Crystal record: ScLiC2 (P4/nmm)

This crystal was derived from ScAgC2 (P4/nmm; itself made from ScCoC2 by substitution) by replacing Ag by Li.

How was it computed?
PBE: plane-wave DFT (Quantum ESPRESSO), gave the structure
PET-OMat-S: machine-learned potential, relaxed for itself

Computing times, on virtual CPUs of a shared server
Method | k-points | One run
PBE (Quantum ESPRESSO) | 10×10×5 | 1.7 min on 2 CPUs
r2SCAN (VASP) | 10×10×5 | not given
PET-OMat-S | n/a | 1.1 s on 1 CPU
One run is the wall time to compute the 8-atom cell from scratch, at fixed geometry with those k-points, plus any analysis of its bands, orbitals and charges, which differs between methods.

The density of states is a broadened average over interpolated bands, and can be 20% or more from the value at the Fermi level itself. The formation energy's elemental references include diamond-cubic C.

Where are the atoms?
The crystal is tetragonal (P4/nmm). Its primitive cell in JSON:
{"lattice_angstrom": [[3.3504, 0.0, 0.0], [0.0, 3.3504, 0.0], [0.0, 0.0, 7.7286]], "species": ["C", "C", "C", "C", "Sc", "Sc", "Li", "Li"], "fractional": [[0.0, 0.5, 0.8128], [0.5, 0.0, 0.3611], [0.5, 0.0, 0.1872], [0.0, 0.5, 0.6389], [0.5, 0.0, 0.6436], [0.0, 0.5, 0.3564], [0.5, 0.5, 0.0], [0.0, 0.0, 0.0]]}

What does the calculation predict?
Property | Method and value
Formation energy (eV/atom) | PBE gives −0.351, PET-OMat-S gives −0.345
Volume per atom (Å³) | PBE gives 10.84, PET-OMat-S gives 10.79
Bulk modulus (GPa) | PET-OMat-S gives 98
Density of states at E_F (states/eV per atom) | PBE gives 0.22

It has no band gap in PBE, and the states at the Fermi level are mainly Sc d and C p.

What is known of its stability?
At 0 K, PET-OMat-S finds no imaginary vibration in a supercell of 32 atoms.